Relaxed structures: Ti2Fe2Rh2GaAl

In Ti2Fe2Rh2GaAl, every Ga atom was replaced by Si, Zn or In. Each began in the structure of Ti2Fe2Rh2GaAl, and the atoms and the lattice relaxed within its symmetry.

Ti2Fe2Rh2GaAl (P-4m2), relaxed in PBEsol (our DFT code):
{"group": "P-4m2", "cell": {"a": 4.17, "c": 5.899}, "sites": [["Al", "1d", 0, 0, 0.5], ["Fe", "2g", 0, 0.5, 0.2504], ["Ga", "1b", 0.5, 0.5, 0], ["Rh", "2g", 0, 0.5, 0.7478], ["Ti", "1a", 0, 0, 0], ["Ti", "1c", 0.5, 0.5, 0.5]]}

Ti2Fe2Rh2GaAl (P-4m2), relaxed in HSE03 (our DFT code):
{"group": "P-4m2", "cell": {"a": 4.184, "c": 5.92}, "sites": [["Al", "1d", 0, 0, 0.5], ["Fe", "2g", 0, 0.5, 0.2512], ["Ga", "1b", 0.5, 0.5, 0], ["Rh", "2g", 0, 0.5, 0.7474], ["Ti", "1a", 0, 0, 0], ["Ti", "1c", 0.5, 0.5, 0.5]]}

Ti2Fe2Rh2SiAl (P-4m2), spin-polarized, relaxed in BEEF-vdW (VASP):
{"group": "P-4m2", "cell": {"a": 4.199, "c": 5.945}, "sites": [["Al", "1d", 0, 0, 0.5], ["Fe", "2g", 0, 0.5, 0.2431], ["Rh", "2g", 0, 0.5, 0.7521], ["Si", "1b", 0.5, 0.5, 0], ["Ti", "1a", 0, 0, 0], ["Ti", "1c", 0.5, 0.5, 0.5]]}

Ti2Fe2Rh2SiAl (P-4m2), spin-polarized, relaxed in r2SCAN (our DFT code):
{"group": "P-4m2", "cell": {"a": 4.17, "c": 5.91}, "sites": [["Al", "1d", 0, 0, 0.5], ["Fe", "2g", 0, 0.5, 0.2435], ["Rh", "2g", 0, 0.5, 0.7526], ["Si", "1b", 0.5, 0.5, 0], ["Ti", "1a", 0, 0, 0], ["Ti", "1c", 0.5, 0.5, 0.5]]}

Ti2Fe2Rh2SiAl (P-4m2), spin-polarized, relaxed in HSE03 (our DFT code):
{"group": "P-4m2", "cell": {"a": 4.117, "c": 6.071}, "sites": [["Al", "1d", 0, 0, 0.5], ["Fe", "2g", 0, 0.5, 0.2434], ["Rh", "2g", 0, 0.5, 0.7542], ["Si", "1b", 0.5, 0.5, 0], ["Ti", "1a", 0, 0, 0], ["Ti", "1c", 0.5, 0.5, 0.5]]}

Ti2Fe2Rh2ZnAl (P-4m2), spin-polarized, relaxed in BEEF-vdW (VASP):
{"group": "P-4m2", "cell": {"a": 4.231, "c": 5.989}, "sites": [["Al", "1d", 0, 0, 0.5], ["Fe", "2g", 0, 0.5, 0.2522], ["Rh", "2g", 0, 0.5, 0.7454], ["Ti", "1a", 0, 0, 0], ["Ti", "1c", 0.5, 0.5, 0.5], ["Zn", "1b", 0.5, 0.5, 0]]}

Ti2Fe2Rh2ZnAl (P-4m2), spin-polarized, relaxed in r2SCAN (our DFT code) (doubtful):
{"group": "P-4m2", "cell": {"a": 4.213, "c": 5.94}, "sites": [["Al", "1d", 0, 0, 0.5], ["Fe", "2g", 0, 0.5, 0.25], ["Rh", "2g", 0, 0.5, 0.7455], ["Ti", "1a", 0, 0, 0], ["Ti", "1c", 0.5, 0.5, 0.5], ["Zn", "1b", 0.5, 0.5, 0]]}

Ti2Fe2Rh2InAl (P-4m2), relaxed in BEEF-vdW (VASP):
{"group": "P-4m2", "cell": {"a": 4.301, "c": 6.133}, "sites": [["Al", "1d", 0, 0, 0.5], ["Fe", "2g", 0, 0.5, 0.2607], ["In", "1b", 0.5, 0.5, 0], ["Rh", "2g", 0, 0.5, 0.736], ["Ti", "1a", 0, 0, 0], ["Ti", "1c", 0.5, 0.5, 0.5]]}

Ti2Fe2Rh2InAl (P-4m2), relaxed in r2SCAN (our DFT code):
{"group": "P-4m2", "cell": {"a": 4.262, "c": 6.071}, "sites": [["Al", "1d", 0, 0, 0.5], ["Fe", "2g", 0, 0.5, 0.2601], ["In", "1b", 0.5, 0.5, 0], ["Rh", "2g", 0, 0.5, 0.7368], ["Ti", "1a", 0, 0, 0], ["Ti", "1c", 0.5, 0.5, 0.5]]}

Ti2Fe2Rh2InAl (P-4m2), relaxed in HSE06 (our DFT code):
{"group": "P-4m2", "cell": {"a": 4.254, "c": 6.057}, "sites": [["Al", "1d", 0, 0, 0.5], ["Fe", "2g", 0, 0.5, 0.2604], ["In", "1b", 0.5, 0.5, 0], ["Rh", "2g", 0, 0.5, 0.7371], ["Ti", "1a", 0, 0, 0], ["Ti", "1c", 0.5, 0.5, 0.5]]}

Ti2Fe2Rh2InAl (P-4m2), relaxed in HSE03 (our DFT code):
{"group": "P-4m2", "cell": {"a": 4.257, "c": 6.062}, "sites": [["Al", "1d", 0, 0, 0.5], ["Fe", "2g", 0, 0.5, 0.2605], ["In", "1b", 0.5, 0.5, 0], ["Rh", "2g", 0, 0.5, 0.737], ["Ti", "1a", 0, 0, 0], ["Ti", "1c", 0.5, 0.5, 0.5]]}

Ti2Fe2Rh2SiAl (P-4m2), held on the lattice of Ti2Fe2Rh2GaAl, spin-polarized, relaxed in PBEsol (our DFT code):
{"group": "P-4m2", "cell": {"a": 4.17, "c": 5.898}, "sites": [["Al", "1d", 0, 0, 0.5], ["Fe", "2g", 0, 0.5, 0.2424], ["Rh", "2g", 0, 0.5, 0.7521], ["Si", "1b", 0.5, 0.5, 0], ["Ti", "1a", 0, 0, 0], ["Ti", "1c", 0.5, 0.5, 0.5]]}

Ti2Fe2Rh2SiAl (P-4m2), held on the lattice of Ti2Fe2Rh2GaAl, spin-polarized, relaxed in BEEF-vdW (VASP):
{"group": "P-4m2", "cell": {"a": 4.228, "c": 5.979}, "sites": [["Al", "1d", 0, 0, 0.5], ["Fe", "2g", 0, 0.5, 0.243], ["Rh", "2g", 0, 0.5, 0.7522], ["Si", "1b", 0.5, 0.5, 0], ["Ti", "1a", 0, 0, 0], ["Ti", "1c", 0.5, 0.5, 0.5]]}

Ti2Fe2Rh2SiAl (P-4m2), held on the lattice of Ti2Fe2Rh2GaAl, spin-polarized, relaxed in r2SCAN (our DFT code):
{"group": "P-4m2", "cell": {"a": 4.19, "c": 5.927}, "sites": [["Al", "1d", 0, 0, 0.5], ["Fe", "2g", 0, 0.5, 0.2434], ["Rh", "2g", 0, 0.5, 0.7527], ["Si", "1b", 0.5, 0.5, 0], ["Ti", "1a", 0, 0, 0], ["Ti", "1c", 0.5, 0.5, 0.5]]}
